Computed properties of HfTaMo2Ge2 (P4mm)

HfTaMo2Ge2 was built from HfTaV2Ge2 (P4mm) by replacing V by Mo.

r2SCAN: meta-GGA DFT (our DFT code), gave the structure
HSE06: hybrid DFT (our DFT code), relaxed for itself
PBEsol: plane-wave DFT (our DFT code), relaxed for itself
PET-OMAD-S: machine-learned potential, relaxed for itself

Computing times, on virtual CPUs of a shared AMD EPYC server
Method | k-points | One run
r2SCAN (our DFT code) | 10×10×5 | 71 s on 1 CPU
PBEsol (our DFT code) | 10×10×5 | 42 s on 1 CPU
LAK (VASP) | 10×10×5 | not given
MS-B86bl (VASP) | 10×10×5 | not given
HSE06 (our DFT code) | 8×8×4 | 60 s on 4 CPUs
PET-OMAD-S | n/a | under 1 s on 1 CPU
PBEsol+DMFT (w2dynamics) | 12×12×6 | not given
One run is the wall time to compute the 6-atom cell from scratch, at fixed geometry with those k-points, plus any analysis of its bands, orbitals and charges, which differs between methods. DMFT's k-points and times are for primitive cells, which can have fewer atoms, and one run covers its bands and all the iterations of its loop.

A machine-learned potential finds that this structure, once disturbed, distorts and gains at least 6 meV per atom. HSE06 tends to make a metal's bands too wide and its moments too large, so a GGA is often nearer to measurement. The density of states is a broadened average over interpolated bands, and can be 20% or more from the value at the Fermi level itself.

data_HfTaMo2Ge2
_symmetry_space_group_name_H-M 'P4mm'
_symmetry_Int_Tables_number 99
_cell_length_a 3.735
_cell_length_b 3.735
_cell_length_c 7.172
_cell_angle_alpha 90
_cell_angle_beta 90
_cell_angle_gamma 90
loop_
_atom_site_label
_atom_site_fract_x
_atom_site_fract_y
_atom_site_fract_z
Mo1 0 0.5 0.6324
Ge1 0 0 0.3611
Ge2 0.5 0.5 0.9073
Hf1 0 0 0.9873
Ta1 0.5 0.5 0.2819

At 0 K, r2SCAN finds it unstable against strain.

Property | r2SCAN | HSE06 | PBEsol | PET-OMAD-S
Formation energy (eV/atom) | −0.321 | −0.354 | −0.344 | −0.387
Volume per atom (Å³) | 16.68 | 16.58 | 16.39 | 16.39
Density of states at E_F (states/eV per atom) | 0.67 | 0.54 | 0.70 | n/a
Highest phonon at Γ (cm⁻¹) | n/a | 277 | 266 | 264

It has no band gap in r2SCAN, and the states at the Fermi level are mainly Mo d and Ta d. It has none in HSE06 either. Dynamical mean-field theory (PBEsol+DMFT in w2dynamics; U = 3.2 eV and J = 0.53 eV on Mo d) describes the paramagnet at 600 K. Such results depend on U and J. The paramagnet is a Fermi liquid. It has a mass enhancement of 1.1 and no large unscreened d moment.